Relaxed structures: Pd2Al3

In Pd2Al3, one Al atom in 18 (11-fold site) was replaced by Li or Fe. All runs used one cell of 30 atoms, in which the atoms and the lattice relaxed.

Pd2Al3 (P-3m1), relaxed in HSE12 (doubtful: the k-mesh, or the interpolation on it, may be too coarse):
{"group": "P-3m1", "cell": {"a": 4.196, "c": 5.187}, "sites": [["Al", "1a", 0, 0, 0], ["Al", "2d", "1/3", "2/3", 0.3554], ["Pd", "2d", "1/3", "2/3", 0.8447]]}

Li substituting for Al (11-fold site) in Pd2Al3 (P-3m1), 1 in 18, relaxed in r2SCAN:
{"group": "P31m", "cell": {"a": 7.288, "c": 10.37}, "sites": [["Al", "1a", 0, 0, 0.8219], ["Al", "2b", "1/3", "2/3", 0.3217], ["Al", "2b", "1/3", "2/3", 0.8231], ["Al", "3c", 0, 0.328, 0.4961], ["Al", "3c", 0, 0.333, 0.0031], ["Al", "3c", 0, 0.6672, 0.6771], ["Al", "3c", 0, 0.6717, 0.1788], ["Li", "1a", 0, 0, 0.3227], ["Pd", "1a", 0, 0, 0.0718], ["Pd", "1a", 0, 0, 0.5796], ["Pd", "2b", "1/3", "2/3", 0.078], ["Pd", "2b", "1/3", "2/3", 0.5806], ["Pd", "3c", 0, 0.6582, 0.4235], ["Pd", "3c", 0, 0.6654, 0.9206]]}

Li substituting for Al (11-fold site) in Pd2Al3 (P-3m1), 1 in 18, relaxed in PBEsol:
{"group": "P31m", "cell": {"a": 7.27, "c": 10.337}, "sites": [["Al", "1a", 0, 0, 0.1782], ["Al", "2b", "1/3", "2/3", 0.1771], ["Al", "2b", "1/3", "2/3", 0.6785], ["Al", "3c", 0, 0.3275, 0.5048], ["Al", "3c", 0, 0.3333, 0.9969], ["Al", "3c", 0, 0.667, 0.3228], ["Al", "3c", 0, 0.6731, 0.8206], ["Li", "1a", 0, 0, 0.6771], ["Pd", "1a", 0, 0, 0.4207], ["Pd", "1a", 0, 0, 0.9286], ["Pd", "2b", "1/3", "2/3", 0.4202], ["Pd", "2b", "1/3", "2/3", 0.9224], ["Pd", "3c", 0, 0.6582, 0.5759], ["Pd", "3c", 0, 0.6655, 0.0786]]}

Li substituting for Al (11-fold site) in Pd2Al3 (P-3m1), 1 in 18, relaxed in r2SCAN+rVV10:
{"group": "P31m", "cell": {"a": 7.27, "c": 10.349}, "sites": [["Al", "1a", 0, 0, 0.1782], ["Al", "2b", "1/3", "2/3", 0.177], ["Al", "2b", "1/3", "2/3", 0.6784], ["Al", "3c", 0, 0.3281, 0.5041], ["Al", "3c", 0, 0.3331, 0.9969], ["Al", "3c", 0, 0.6672, 0.3228], ["Al", "3c", 0, 0.6721, 0.821], ["Li", "1a", 0, 0, 0.6773], ["Pd", "1a", 0, 0, 0.4205], ["Pd", "1a", 0, 0, 0.9281], ["Pd", "2b", "1/3", "2/3", 0.4196], ["Pd", "2b", "1/3", "2/3", 0.9221], ["Pd", "3c", 0, 0.6585, 0.5764], ["Pd", "3c", 0, 0.6655, 0.0792]]}

Li substituting for Al (11-fold site) in Pd2Al3 (P-3m1), 1 in 18, relaxed in HSE06:
{"group": "P31m", "cell": {"a": 7.285, "c": 10.374}, "sites": [["Al", "1a", 0, 0, 0.8218], ["Al", "2b", "1/3", "2/3", 0.3213], ["Al", "2b", "1/3", "2/3", 0.823], ["Al", "3c", 0, 0.3284, 0.1792], ["Al", "3c", 0, 0.3326, 0.6774], ["Al", "3c", 0, 0.6671, 0.0028], ["Al", "3c", 0, 0.6724, 0.4957], ["Li", "1a", 0, 0, 0.3226], ["Pd", "1a", 0, 0, 0.0712], ["Pd", "1a", 0, 0, 0.5797], ["Pd", "2b", "1/3", "2/3", 0.0771], ["Pd", "2b", "1/3", "2/3", 0.58], ["Pd", "3c", 0, 0.3345, 0.9214], ["Pd", "3c", 0, 0.3417, 0.4242]]}

Li substituting for Al (11-fold site) in Pd2Al3 (P-3m1), 1 in 18, relaxed in HSE12:
{"group": "P31m", "cell": {"a": 7.275, "c": 10.368}, "sites": [["Al", "1a", 0, 0, 0.8218], ["Al", "2b", "1/3", "2/3", 0.3213], ["Al", "2b", "1/3", "2/3", 0.823], ["Al", "3c", 0, 0.329, 0.1791], ["Al", "3c", 0, 0.3325, 0.6775], ["Al", "3c", 0, 0.6672, 0.0026], ["Al", "3c", 0, 0.6722, 0.4959], ["Li", "1a", 0, 0, 0.3225], ["Pd", "1a", 0, 0, 0.071], ["Pd", "1a", 0, 0, 0.5797], ["Pd", "2b", "1/3", "2/3", 0.0767], ["Pd", "2b", "1/3", "2/3", 0.5798], ["Pd", "3c", 0, 0.3344, 0.9216], ["Pd", "3c", 0, 0.3414, 0.4244]]}

Fe substituting for Al (11-fold site) in Pd2Al3 (P-3m1), 1 in 18, spin-polarized, relaxed in r2SCAN:
{"group": "P31m", "cell": {"a": 7.294, "c": 10.344}, "sites": [["Al", "1a", 0, 0, 0.1765], ["Al", "2b", "1/3", "2/3", 0.177], ["Al", "2b", "1/3", "2/3", 0.6774], ["Al", "3c", 0, 0.3324, 0.5035], ["Al", "3c", 0, 0.3338, 0.9988], ["Al", "3c", 0, 0.6671, 0.3227], ["Al", "3c", 0, 0.6695, 0.8221], ["Fe", "1a", 0, 0, 0.6767], ["Pd", "1a", 0, 0, 0.4194], ["Pd", "1a", 0, 0, 0.9228], ["Pd", "2b", "1/3", "2/3", 0.4212], ["Pd", "2b", "1/3", "2/3", 0.9211], ["Pd", "3c", 0, 0.6662, 0.0787], ["Pd", "3c", 0, 0.6666, 0.5779]]}

Fe substituting for Al (11-fold site) in Pd2Al3 (P-3m1), 1 in 18, spin-polarized, relaxed in PBEsol:
{"group": "P31m", "cell": {"a": 7.269, "c": 10.315}, "sites": [["Al", "1a", 0, 0, 0.8227], ["Al", "2b", "1/3", "2/3", 0.3223], ["Al", "2b", "1/3", "2/3", 0.8231], ["Al", "3c", 0, 0.3255, 0.1799], ["Al", "3c", 0, 0.3334, 0.6776], ["Al", "3c", 0, 0.6654, 0.0017], ["Al", "3c", 0, 0.67, 0.4931], ["Fe", "1a", 0, 0, 0.3222], ["Pd", "1a", 0, 0, 0.0755], ["Pd", "1a", 0, 0, 0.5795], ["Pd", "2b", "1/3", "2/3", 0.0791], ["Pd", "2b", "1/3", "2/3", 0.5788], ["Pd", "3c", 0, 0.3338, 0.9222], ["Pd", "3c", 0, 0.3357, 0.4234]]}

Fe substituting for Al (11-fold site) in Pd2Al3 (P-3m1), 1 in 18, spin-polarized, relaxed in r2SCAN+rVV10:
{"group": "P31m", "cell": {"a": 7.276, "c": 10.325}, "sites": [["Al", "1a", 0, 0, 0.8234], ["Al", "2b", "1/3", "2/3", 0.3225], ["Al", "2b", "1/3", "2/3", 0.8229], ["Al", "3c", 0, 0.3304, 0.178], ["Al", "3c", 0, 0.3329, 0.6774], ["Al", "3c", 0, 0.6661, 0.0012], ["Al", "3c", 0, 0.6675, 0.4964], ["Fe", "1a", 0, 0, 0.3232], ["Pd", "1a", 0, 0, 0.0772], ["Pd", "1a", 0, 0, 0.5804], ["Pd", "2b", "1/3", "2/3", 0.0788], ["Pd", "2b", "1/3", "2/3", 0.5787], ["Pd", "3c", 0, 0.3333, 0.4221], ["Pd", "3c", 0, 0.3337, 0.9214]]}

Fe substituting for Al (11-fold site) in Pd2Al3 (P-3m1), 1 in 18, spin-polarized, relaxed in HSE06:
{"group": "P31m", "cell": {"a": 7.3, "c": 10.361}, "sites": [["Al", "1a", 0, 0, 0.8222], ["Al", "2b", "1/3", "2/3", 0.3221], ["Al", "2b", "1/3", "2/3", 0.8226], ["Al", "3c", 0, 0.3326, 0.1774], ["Al", "3c", 0, 0.3338, 0.6776], ["Al", "3c", 0, 0.6666, 0.0011], ["Al", "3c", 0, 0.6699, 0.4991], ["Fe", "1a", 0, 0, 0.3229], ["Pd", "1a", 0, 0, 0.0728], ["Pd", "1a", 0, 0, 0.5801], ["Pd", "2b", "1/3", "2/3", 0.0776], ["Pd", "2b", "1/3", "2/3", 0.5786], ["Pd", "3c", 0, 0.3344, 0.9218], ["Pd", "3c", 0, 0.3385, 0.4231]]}

Fe substituting for Al (11-fold site) in Pd2Al3 (P-3m1), 1 in 18, spin-polarized, relaxed in HSE12:
{"group": "P31m", "cell": {"a": 7.29, "c": 10.363}, "sites": [["Al", "1a", 0, 0, 0.822], ["Al", "2b", "1/3", "2/3", 0.3221], ["Al", "2b", "1/3", "2/3", 0.8225], ["Al", "3c", 0, 0.3336, 0.1772], ["Al", "3c", 0, 0.334, 0.6777], ["Al", "3c", 0, 0.6668, 0.001], ["Al", "3c", 0, 0.6702, 0.4996], ["Fe", "1a", 0, 0, 0.3224], ["Pd", "1a", 0, 0, 0.0719], ["Pd", "1a", 0, 0, 0.5801], ["Pd", "2b", "1/3", "2/3", 0.0772], ["Pd", "2b", "1/3", "2/3", 0.5787], ["Pd", "3c", 0, 0.3346, 0.9219], ["Pd", "3c", 0, 0.3395, 0.4234]]}
